Relaxed structures: Al2Se3

In Al2Se3, every Se atom was replaced by S or Te. Each began in the structure of Al2Se3, and the atoms and the lattice relaxed within its symmetry.

Al2Te3 (Cc), relaxed in PBEsol (VASP):
{"group": "Cc", "cell": {"a": 12.597, "b": 7.244, "c": 7.949, "beta": 120.47}, "sites": [["Al", "4a", 0.2989, 0.435, 0.8792], ["Al", "4a", 0.4599, 0.0939, 0.3725], ["Te", "4a", 0.012, 0.0832, 0.0216], ["Te", "4a", 0.1606, 0.3878, 0.4915], ["Te", "4a", 0.3188, 0.0797, 0.9852]]}

Al2S3 (Cc), held on the lattice of Al2Se3, relaxed in PBEsol (VASP):
{"group": "Cc", "cell": {"a": 11.669, "b": 6.702, "c": 7.326, "beta": 121.03}, "sites": [["Al", "4a", 0.2971, 0.4393, 0.881], ["Al", "4a", 0.4566, 0.0947, 0.3649], ["S", "4a", 0.1646, 0.4404, 0.5072], ["S", "4a", 0.3467, 0.1038, 0.9913], ["S", "4a", 0.4851, 0.3937, 0.5056]]}
